Computed properties of ScZrRuFe (F-43m)

The starting structure is a calculated one from the Alexandria database (agm001312626).

Our DFT code relaxed the cell in PBEsol, with our DFT code's soft PAW datasets, plane waves to 420 eV, Gaussian smearing of 0.1 eV. That geometry also served for the hybrid HSE06 (our DFT code) and r2SCAN (VASP). A copy was also relaxed with the machine-learned potential MACE-MPA-0.

Computing times, on virtual CPUs of a shared AMD EPYC server
Method | k-points | One run
PBEsol (our DFT code) | 10×10×10 | 25 s on 1 CPU
r2SCAN (VASP) | 10×10×10 | not given
mBEEF (VASP) | 10×10×10 | not given
HSE06 (our DFT code) | 10×10×10 | 42 s on 6 CPUs
HSE03 (our DFT code) | 10×10×10 | 35 s on 6 CPUs
MACE-MPA-0 | n/a | under 1 s on 1 CPU
PBEsol+DMFT (w2dynamics) | 10×10×10 | not given
One run is the wall time to compute the 4-atom cell from scratch, at fixed geometry with those k-points, plus any analysis of its bands, orbitals and charges, which differs between methods. DMFT's k-points and times are for primitive cells, which can have fewer atoms, and one run covers its bands and all the iterations of its loop.

The properties listed below are for a state with no moment on Fe. HSE06 tends to make a metal's bands too wide and its moments too large, so a GGA is often nearer to measurement. The density of states is a broadened average over interpolated bands, and can be 20% or more from the value at the Fermi level itself.

Property | Method and value
Formation energy (eV/atom) | PBEsol gives −0.389, MACE-MPA-0 gives −0.387
Volume per atom (Å³) | PBEsol gives 15.64, MACE-MPA-0 gives 16.51
Bulk modulus (GPa) | PBEsol gives 167, MACE-MPA-0 gives 153
Density of states at E_F (states/eV per atom) | PBEsol gives 0.78, HSE06 gives 0.37, r2SCAN gives 0.49
Shear modulus (GPa) | PBEsol gives 74, MACE-MPA-0 gives 66
Debye temperature from elasticity (K) | PBEsol gives 410, MACE-MPA-0 gives 393
Highest phonon at Γ (cm⁻¹) | PBEsol gives 262, MACE-MPA-0 gives 234

It has no band gap in PBEsol. It has none in HSE06 or HSE03 either. Dynamical mean-field theory (PBEsol+DMFT in w2dynamics; U = 6.6 eV and J = 0.82 eV on Fe d; U = 4.7 eV and J = 0.62 eV on Ru d) describes the paramagnet at 600 K. Such results depend on U and J. The paramagnet is a Fermi liquid. It has a mass enhancement of 1.3 and no large unscreened d moment.

At 0 K, PBEsol finds no imaginary vibration at the zone centre.

data_ScZrRuFe
_symmetry_space_group_name_H-M 'F-43m'
_symmetry_Int_Tables_number 216
_cell_length_a 6.301
_cell_length_b 6.301
_cell_length_c 6.301
_cell_angle_alpha 90
_cell_angle_beta 90
_cell_angle_gamma 90
loop_
_atom_site_label
_atom_site_fract_x
_atom_site_fract_y
_atom_site_fract_z
Sc1 0 0 0
Fe1 0.25 0.25 0.25
Zr1 0 0 0.5
Ru1 0.25 0.25 0.75